Relaxed structures: Ga2S3

In Ga2S3, every Ga atom was replaced by Al or In. Each began in the structure of Ga2S3, and the atoms and the lattice relaxed within its symmetry.

Ga2S3 (C2/m), relaxed in r2SCAN+D3(BJ) (our DFT code):
{"group": "C2/m", "cell": {"a": 13.391, "b": 3.688, "c": 9.171, "beta": 97.57}, "sites": [["Ga", "4i", 0.1109, 0, 0.3293], ["Ga", "4i", 0.139, 0.5, 0.7296], ["S", "4i", 0.0507, 0, 0.7972], ["S", "4i", 0.135, 0.5, 0.4768], ["S", "4i", 0.2068, 0, 0.152]]}

Ga2S3 (C2/m), relaxed in rVV10 (our DFT code):
{"group": "C2/m", "cell": {"a": 13.609, "b": 3.746, "c": 9.162, "beta": 97.35}, "sites": [["Ga", "4i", 0.1098, 0, 0.3266], ["Ga", "4i", 0.1394, 0.5, 0.734], ["S", "4i", 0.0508, 0, 0.805], ["S", "4i", 0.137, 0.5, 0.4766], ["S", "4i", 0.2063, 0, 0.146]]}

Ga2S3 (C2/m), relaxed in HSE06+D3(BJ) (our DFT code):
{"group": "C2/m", "cell": {"a": 13.326, "b": 3.669, "c": 9.013, "beta": 97.59}, "sites": [["Ga", "4i", 0.1118, 0, 0.3286], ["Ga", "4i", 0.1385, 0.5, 0.7349], ["S", "4i", 0.0496, 0, 0.8021], ["S", "4i", 0.135, 0.5, 0.4784], ["S", "4i", 0.2064, 0, 0.1469]]}

Ga2S3 (C2/m), relaxed in LDA (CP2K):
{"group": "C2/m", "cell": {"a": 13.267, "b": 3.66, "c": 8.943, "beta": 97.25}, "sites": [["Ga", "4i", 0.1091, 0, 0.326], ["Ga", "4i", 0.1397, 0.5, 0.7328], ["S", "4i", 0.0514, 0, 0.8055], ["S", "4i", 0.1395, 0.5, 0.476], ["S", "4i", 0.2059, 0, 0.1437]]}

Al2S3 (C2/m), relaxed in r2SCAN+D3(BJ) (our DFT code):
{"group": "C2/m", "cell": {"a": 13.337, "b": 3.679, "c": 9.189, "beta": 98.5}, "sites": [["Al", "4i", 0.1136, 0, 0.3308], ["Al", "4i", 0.138, 0.5, 0.7277], ["S", "4i", 0.0506, 0, 0.7893], ["S", "4i", 0.1324, 0.5, 0.4769], ["S", "4i", 0.2073, 0, 0.1568]]}

Al2S3 (C2/m), relaxed in rVV10 (our DFT code):
{"group": "C2/m", "cell": {"a": 13.478, "b": 3.713, "c": 9.177, "beta": 98.39}, "sites": [["Al", "4i", 0.1133, 0, 0.3292], ["Al", "4i", 0.138, 0.5, 0.7311], ["S", "4i", 0.0504, 0, 0.7945], ["S", "4i", 0.1326, 0.5, 0.4771], ["S", "4i", 0.2071, 0, 0.1531]]}

Al2S3 (C2/m), relaxed in HSE06+D3(BJ) (our DFT code):
{"group": "C2/m", "cell": {"a": 13.224, "b": 3.649, "c": 9.039, "beta": 98.48}, "sites": [["Al", "4i", 0.1148, 0, 0.3302], ["Al", "4i", 0.1372, 0.5, 0.732], ["S", "4i", 0.0491, 0, 0.7945], ["S", "4i", 0.1328, 0.5, 0.4786], ["S", "4i", 0.2072, 0, 0.1518]]}

In2S3 (C2/m), unstable to distortion according to a learned potential, relaxed in r2SCAN+D3(BJ) (our DFT code):
{"group": "C2/m", "cell": {"a": 14.509, "b": 3.98, "c": 9.469, "beta": 98.94}, "sites": [["In", "4i", 0.1178, 0, 0.3295], ["In", "4i", 0.1361, 0.5, 0.7527], ["S", "4i", 0.0451, 0, 0.8104], ["S", "4i", 0.1365, 0.5, 0.4858], ["S", "4i", 0.2046, 0, 0.1341]]}

In2S3 (C2/m), unstable to distortion according to a learned potential, relaxed in rVV10 (our DFT code):
{"group": "C2/m", "cell": {"a": 14.728, "b": 4.03, "c": 9.458, "beta": 98.45}, "sites": [["In", "4i", 0.1151, 0, 0.3264], ["In", "4i", 0.1371, 0.5, 0.7563], ["S", "4i", 0.0458, 0, 0.8194], ["S", "4i", 0.1398, 0.5, 0.4856], ["S", "4i", 0.2039, 0, 0.128]]}

In2S3 (C2/m), unstable to distortion according to a learned potential, relaxed in HSE06+D3(BJ) (our DFT code):
{"group": "C2/m", "cell": {"a": 14.393, "b": 3.943, "c": 9.278, "beta": 98.88}, "sites": [["In", "4i", 0.1187, 0, 0.3304], ["In", "4i", 0.1357, 0.5, 0.7603], ["S", "4i", 0.0434, 0, 0.8154], ["S", "4i", 0.1364, 0.5, 0.489], ["S", "4i", 0.2038, 0, 0.1297]]}

In2S3 (C2/m), unstable to distortion according to a learned potential, relaxed in LDA (CP2K):
{"group": "C2/m", "cell": {"a": 14.367, "b": 3.94, "c": 9.207, "beta": 98.41}, "sites": [["In", "4i", 0.1143, 0, 0.3251], ["In", "4i", 0.1377, 0.5, 0.7548], ["S", "4i", 0.0467, 0, 0.8203], ["S", "4i", 0.1438, 0.5, 0.4848], ["S", "4i", 0.2034, 0, 0.125]]}

Al2S3 (C2/m), held on the lattice of Ga2S3, relaxed in r2SCAN+D3(BJ) (our DFT code):
{"group": "C2/m", "cell": {"a": 13.393, "b": 3.689, "c": 9.168, "beta": 97.57}, "sites": [["Al", "4i", 0.1146, 0, 0.3307], ["Al", "4i", 0.1362, 0.5, 0.7274], ["S", "4i", 0.0482, 0, 0.7888], ["S", "4i", 0.1324, 0.5, 0.4765], ["S", "4i", 0.2106, 0, 0.1576]]}

Al2S3 (C2/m), held on the lattice of Ga2S3, relaxed in rVV10 (our DFT code):
{"group": "C2/m", "cell": {"a": 13.609, "b": 3.746, "c": 9.162, "beta": 97.35}, "sites": [["Al", "4i", 0.1142, 0, 0.3289], ["Al", "4i", 0.136, 0.5, 0.7297], ["S", "4i", 0.0481, 0, 0.7921], ["S", "4i", 0.1326, 0.5, 0.4757], ["S", "4i", 0.2113, 0, 0.155]]}

Al2S3 (C2/m), held on the lattice of Ga2S3, relaxed in HSE06+D3(BJ) (our DFT code):
{"group": "C2/m", "cell": {"a": 13.326, "b": 3.669, "c": 9.015, "beta": 97.59}, "sites": [["Al", "4i", 0.1153, 0, 0.3298], ["Al", "4i", 0.1357, 0.5, 0.7314], ["S", "4i", 0.0473, 0, 0.7933], ["S", "4i", 0.1328, 0.5, 0.4776], ["S", "4i", 0.2104, 0, 0.1531]]}
